Relaxed structures: InP

Shear strain was applied to InP between [001] and [110]. The strain is the decrease of the right angle between them, in hundredths of a radian. Only the atoms relaxed in the strained cells.

InP (F-43m), relaxed in HSE06 (VASP):
{"group": "F-43m", "cell": {"a": 5.9}, "sites": [["In", "4a", 0, 0, 0], ["P", "4c", 0.25, 0.25, 0.25]]}

InP (F-43m), relaxed in optB86b-vdW (VASP):
{"group": "F-43m", "cell": {"a": 5.921}, "sites": [["In", "4a", 0, 0, 0], ["P", "4d", 0.25, 0.25, 0.75]]}

InP (F-43m), relaxed in r2SCANh (VASP):
{"group": "F-43m", "cell": {"a": 5.889}, "sites": [["In", "4a", 0, 0, 0], ["P", "4c", 0.25, 0.25, 0.25]]}

InP (F-43m), relaxed in PBEsol+D3 (SIESTA):
{"group": "F-43m", "cell": {"a": 5.874}, "sites": [["In", "4a", 0, 0, 0], ["P", "4d", 0.25, 0.25, 0.75]]}

InP (F-43m), +2.25% shear strain between [001] and [110], relaxed in HSE06 (VASP):
{"group": "Cm", "cell": {"a": 7.149, "b": 4.172, "c": 4.172, "beta": 124.4}, "sites": [["In", "2a", 0.0001, 0, 0.9975], ["P", "2a", 0.25, 0.5, 0.2525]]}

InP (F-43m), +2.25% shear strain between [001] and [110], relaxed in PBEsol (GPAW):
{"group": "Cm", "cell": {"a": 7.112, "b": 4.15, "c": 4.151, "beta": 124.4}, "sites": [["In", "2a", 0.0001, 0, 0.9973], ["P", "2a", 0.25, 0.5, 0.2527]]}

InP (F-43m), +2.25% shear strain between [001] and [110], relaxed in r2SCAN (VASP):
{"group": "Cm", "cell": {"a": 7.155, "b": 4.175, "c": 4.176, "beta": 124.4}, "sites": [["In", "2a", 0.4999, 0.5, 0.0026], ["P", "2a", 0.2501, 0, 0.7474]]}

InP (F-43m), +2.25% shear strain between [001] and [110], relaxed in optB86b-vdW (VASP):
{"group": "Cm", "cell": {"a": 7.174, "b": 4.187, "c": 4.187, "beta": 124.4}, "sites": [["In", "2a", 0.5, 0.5, 0.0026], ["P", "2a", 0.25, 0, 0.7474]]}

InP (F-43m), +2.25% shear strain between [001] and [110], relaxed in r2SCANh (VASP):
{"group": "Cm", "cell": {"a": 7.136, "b": 4.164, "c": 4.165, "beta": 124.4}, "sites": [["In", "2a", 0.0001, 0, 0.9974], ["P", "2a", 0.2499, 0.5, 0.2526]]}

InP (F-43m), +2.25% shear strain between [001] and [110], relaxed in PBEsol+D3 (SIESTA):
{"group": "Cm", "cell": {"a": 7.118, "b": 4.154, "c": 4.154, "beta": 124.4}, "sites": [["In", "2a", 0, 0, 0.9972], ["P", "2a", 0.25, 0.5, 0.2528]]}

InP (F-43m), +4.5% shear strain between [001] and [110], relaxed in HSE06 (VASP):
{"group": "Cm", "cell": {"a": 7.073, "b": 4.172, "c": 4.173, "beta": 123.54}, "sites": [["In", "2a", 0.0002, 0, 0.995], ["P", "2a", 0.2498, 0.5, 0.255]]}

InP (F-43m), +4.5% shear strain between [001] and [110], relaxed in PBEsol (GPAW):
{"group": "Cm", "cell": {"a": 7.036, "b": 4.15, "c": 4.151, "beta": 123.54}, "sites": [["In", "2a", 0.0002, 0, 0.9947], ["P", "2a", 0.2498, 0.5, 0.2553]]}

InP (F-43m), +4.5% shear strain between [001] and [110], relaxed in r2SCAN (VASP):
{"group": "Cm", "cell": {"a": 7.079, "b": 4.175, "c": 4.176, "beta": 123.54}, "sites": [["In", "2a", 0.4998, 0.5, 0.005], ["P", "2a", 0.2502, 0, 0.745]]}

InP (F-43m), +4.5% shear strain between [001] and [110], relaxed in optB86b-vdW (VASP):
{"group": "Cm", "cell": {"a": 7.098, "b": 4.187, "c": 4.188, "beta": 123.54}, "sites": [["In", "2a", 0.4998, 0.5, 0.0052], ["P", "2a", 0.2502, 0, 0.7448]]}

InP (F-43m), +4.5% shear strain between [001] and [110], relaxed in r2SCANh (VASP):
{"group": "Cm", "cell": {"a": 7.06, "b": 4.164, "c": 4.165, "beta": 123.54}, "sites": [["In", "2a", 0.0002, 0, 0.9949], ["P", "2a", 0.2498, 0.5, 0.2551]]}

InP (F-43m), +4.5% shear strain between [001] and [110], relaxed in PBEsol+D3 (SIESTA):
{"group": "Cm", "cell": {"a": 7.042, "b": 4.154, "c": 4.155, "beta": 123.54}, "sites": [["In", "2a", 0.0002, 0, 0.9946], ["P", "2a", 0.2498, 0.5, 0.2554]]}

InP (F-43m), +6.75% shear strain between [001] and [110], relaxed in HSE06 (VASP):
{"group": "Cm", "cell": {"a": 6.996, "b": 4.172, "c": 4.174, "beta": 122.67}, "sites": [["In", "2a", 0.0005, 0, 0.9927], ["P", "2a", 0.2495, 0.5, 0.2573]]}

InP (F-43m), +6.75% shear strain between [001] and [110], relaxed in PBEsol (GPAW):
{"group": "Cm", "cell": {"a": 6.96, "b": 4.15, "c": 4.153, "beta": 122.67}, "sites": [["In", "2a", 0.0005, 0, 0.9922], ["P", "2a", 0.2495, 0.5, 0.2578]]}

InP (F-43m), +6.75% shear strain between [001] and [110], relaxed in r2SCAN (VASP):
{"group": "Cm", "cell": {"a": 7.002, "b": 4.175, "c": 4.178, "beta": 122.67}, "sites": [["In", "2a", 0.4995, 0.5, 0.0074], ["P", "2a", 0.2505, 0, 0.7426]]}

InP (F-43m), +6.75% shear strain between [001] and [110], relaxed in optB86b-vdW (VASP):
{"group": "Cm", "cell": {"a": 7.021, "b": 4.187, "c": 4.189, "beta": 122.67}, "sites": [["In", "2a", 0.4995, 0.5, 0.0076], ["P", "2a", 0.2505, 0, 0.7424]]}

InP (F-43m), +6.75% shear strain between [001] and [110], relaxed in r2SCANh (VASP):
{"group": "Cm", "cell": {"a": 6.984, "b": 4.164, "c": 4.167, "beta": 122.67}, "sites": [["In", "2a", 0.0005, 0, 0.9926], ["P", "2a", 0.2495, 0.5, 0.2574]]}

InP (F-43m), +6.75% shear strain between [001] and [110], relaxed in PBEsol+D3 (SIESTA):
{"group": "Cm", "cell": {"a": 6.966, "b": 4.154, "c": 4.156, "beta": 122.67}, "sites": [["In", "2a", 0.0005, 0, 0.992], ["P", "2a", 0.2495, 0.5, 0.258]]}
